Relaxed structures: MgCd2O3

Biaxial strain was applied to MgCd2O3 in the (0001) plane. Positive strain is tensile. Indices refer to the conventional cell of the ordered crystal (P-3m1). The atoms and the rest of the lattice relaxed, so that the only stress is the imposed one.

MgCd2O3 (P-3m1), -2% biaxial strain in the (0001) plane, relaxed in PBE (VASP):
{"group": "P-3m1", "cell": {"a": 3.178, "c": 8.237}, "sites": [["Cd", "2d", "1/3", "2/3", 0.6778], ["Mg", "1a", 0, 0, 0], ["O", "1b", 0, 0, 0.5], ["O", "2d", "1/3", "2/3", 0.1393]]}

MgCd2O3 (P-3m1), -1% biaxial strain in the (0001) plane, relaxed in PBE (VASP):
{"group": "P-3m1", "cell": {"a": 3.21, "c": 8.174}, "sites": [["Cd", "2d", "1/3", "2/3", 0.6775], ["Mg", "1a", 0, 0, 0], ["O", "1b", 0, 0, 0.5], ["O", "2d", "1/3", "2/3", 0.1398]]}

MgCd2O3 (P-3m1), +1% biaxial strain in the (0001) plane, relaxed in PBE (VASP):
{"group": "P-3m1", "cell": {"a": 3.275, "c": 8.049}, "sites": [["Cd", "2d", "1/3", "2/3", 0.677], ["Mg", "1a", 0, 0, 0], ["O", "1b", 0, 0, 0.5], ["O", "2d", "1/3", "2/3", 0.1408]]}

MgCd2O3 (P-3m1), +2% biaxial strain in the (0001) plane, relaxed in PBE (VASP):
{"group": "P-3m1", "cell": {"a": 3.307, "c": 7.986}, "sites": [["Cd", "2d", "1/3", "2/3", 0.6767], ["Mg", "1a", 0, 0, 0], ["O", "1b", 0, 0, 0.5], ["O", "2d", "1/3", "2/3", 0.1413]]}

MgCd2O3 (P-3m1), +2% biaxial strain in the (0001) plane, other dimensions held, relaxed in PBE (VASP):
{"group": "P-3m1", "cell": {"a": 3.307, "c": 8.112}, "sites": [["Cd", "2d", "1/3", "2/3", 0.6766], ["Mg", "1a", 0, 0, 0], ["O", "1b", 0, 0, 0.5], ["O", "2d", "1/3", "2/3", 0.1414]]}
